Relaxed structures: WCo3

In WCo3, the spins of the Co atoms were started parallel, alternating in sign from one plane of Co to the next, or absent. The atoms, the lattice and the sizes of the moments relaxed in each state.

WCo3 (P63/mmc), spins ferromagnetic, relaxed in PBEsol (VASP):
{"group": "P6_3/mmc", "cell": {"a": 5.044, "c": 4.043}, "sites": [["Co", "6h", 0.1616, 0.3232, 0.25], ["W", "2d", "1/3", "2/3", 0.75]]}

WCo3 (P63/mmc), spins alternating (0001) planes, relaxed in PBEsol (VASP):
{"group": "P6_3/mmc", "cell": {"a": 5.043, "c": 4.037}, "sites": [["Co", "6h", 0.1613, 0.3226, 0.75], ["W", "2c", "1/3", "2/3", 0.25]]}

WCo3 (P63/mmc), no spin, relaxed in PBEsol (VASP):
{"group": "P6_3/mmc", "cell": {"a": 5.043, "c": 4.037}, "sites": [["Co", "6h", 0.1613, 0.3226, 0.25], ["W", "2d", "1/3", "2/3", 0.75]]}
